Relaxed structures: HfCoSi

In HfCoSi, one Hf atom in 8 was replaced by Zr, Ta or W. All runs used one cell of 24 atoms, in which the atoms and the lattice relaxed.

Zr substituting for Hf in HfCoSi (F-43m), 1 in 8, spin-polarized, relaxed in PBEsol (Quantum ESPRESSO):
{"group": "F-43m", "cell": {"a": 11.45}, "sites": [["Co", "16e", 0.1247, 0.1247, 0.6247], ["Co", "16e", 0.125, 0.125, 0.125], ["Hf", "4c", 0.25, 0.25, 0.25], ["Hf", "24f", 0, 0, 0.2501], ["Si", "4a", 0, 0, 0], ["Si", "4b", 0, 0, 0.5], ["Si", "24g", 0.001, 0.25, 0.25], ["Zr", "4d", 0.25, 0.25, 0.75]]}

Ta substituting for Hf in HfCoSi (F-43m), 1 in 8, spin-polarized, relaxed in PBEsol (Quantum ESPRESSO):
{"group": "F-43m", "cell": {"a": 11.406}, "sites": [["Co", "16e", 0.1248, 0.1248, 0.1248], ["Co", "16e", 0.1283, 0.1283, 0.6283], ["Hf", "4c", 0.25, 0.25, 0.25], ["Hf", "24f", 0, 0, 0.2522], ["Si", "4a", 0, 0, 0], ["Si", "4b", 0, 0, 0.5], ["Si", "24g", 0.003, 0.25, 0.75], ["Ta", "4d", 0.25, 0.25, 0.75]]}

W substituting for Hf in HfCoSi (F-43m), 1 in 8, spin-polarized, relaxed in PBEsol (Quantum ESPRESSO):
{"group": "F-43m", "cell": {"a": 11.375}, "sites": [["Co", "16e", 0.1247, 0.1247, 0.1247], ["Co", "16e", 0.1306, 0.1306, 0.6306], ["Hf", "4c", 0.25, 0.25, 0.25], ["Hf", "24f", 0, 0, 0.2527], ["Si", "4a", 0, 0, 0], ["Si", "4b", 0, 0, 0.5], ["Si", "24g", 0.0036, 0.25, 0.75], ["W", "4d", 0.25, 0.25, 0.75]]}
